Relaxed structures: La3Ga4Sn2

In La3Ga4Sn2, every Ga atom was replaced by Si, Zn or Tl. Each began in the structure of La3Ga4Sn2, and the atoms and the lattice relaxed within its symmetry.

La3Ga4Sn2 (C2/m), relaxed in r2SCAN (VASP):
{"group": "C2/m", "cell": {"a": 11.989, "b": 4.405, "c": 8.914, "beta": 98.53}, "sites": [["Ga", "4i", 0.0209, 0, 0.3666], ["Ga", "4i", 0.2059, 0.5, 0.0258], ["La", "2a", 0, 0, 0], ["La", "4i", 0.1633, 0.5, 0.671], ["Sn", "4i", 0.1277, 0.5, 0.2928]]}

La3Ga4Sn2 (C2/m), relaxed in PBEsol (VASP):
{"group": "C2/m", "cell": {"a": 11.737, "b": 4.391, "c": 8.814, "beta": 100.21}, "sites": [["Ga", "4i", 0.0214, 0, 0.367], ["Ga", "4i", 0.2071, 0.5, 0.0274], ["La", "2a", 0, 0, 0], ["La", "4i", 0.1641, 0.5, 0.6705], ["Sn", "4i", 0.1266, 0.5, 0.2917]]}

La3Si4Sn2 (C2/m), relaxed in PBEsol (VASP):
{"group": "C2/m", "cell": {"a": 11.84, "b": 4.183, "c": 9.064, "beta": 106.25}, "sites": [["La", "2a", 0, 0, 0], ["La", "4i", 0.1551, 0.5, 0.6782], ["Si", "4i", 0.0488, 0, 0.4038], ["Si", "4i", 0.2233, 0.5, 0.0435], ["Sn", "4i", 0.1256, 0.5, 0.285]]}

La3Zn4Sn2 (C2/m), relaxed in PBEsol (VASP):
{"group": "C2/m", "cell": {"a": 11.367, "b": 4.567, "c": 8.827, "beta": 107.99}, "sites": [["La", "2a", 0, 0, 0], ["La", "4i", 0.1682, 0.5, 0.6675], ["Sn", "4i", 0.1127, 0.5, 0.2766], ["Zn", "4i", 0.0281, 0, 0.3726], ["Zn", "4i", 0.2429, 0.5, 0.0625]]}

La3Tl4Sn2 (C2/m), relaxed in PBEsol (VASP):
{"group": "C2/m", "cell": {"a": 12.132, "b": 4.799, "c": 9.391, "beta": 104.83}, "sites": [["La", "2a", 0, 0, 0], ["La", "4i", 0.1723, 0.5, 0.6615], ["Sn", "4i", 0.138, 0.5, 0.303], ["Tl", "4i", 0.0052, 0, 0.344], ["Tl", "4i", 0.1799, 0.5, 0.0069]]}

La3Si4Sn2 (C2/m), held on the lattice of La3Ga4Sn2, relaxed in r2SCAN (VASP):
{"group": "C2/m", "cell": {"a": 11.989, "b": 4.405, "c": 8.914, "beta": 98.53}, "sites": [["La", "2a", 0, 0, 0], ["La", "4i", 0.1557, 0.5, 0.6697], ["Si", "4i", 0.0297, 0, 0.381], ["Si", "4i", 0.2151, 0.5, 0.0219], ["Sn", "4i", 0.13, 0.5, 0.2866]]}

La3Si4Sn2 (C2/m), held on the lattice of La3Ga4Sn2, relaxed in PBEsol (VASP):
{"group": "C2/m", "cell": {"a": 11.737, "b": 4.391, "c": 8.814, "beta": 100.22}, "sites": [["La", "2a", 0, 0, 0], ["La", "4i", 0.1561, 0.5, 0.6692], ["Si", "4i", 0.0343, 0, 0.3835], ["Si", "4i", 0.217, 0.5, 0.0252], ["Sn", "4i", 0.1294, 0.5, 0.2849]]}
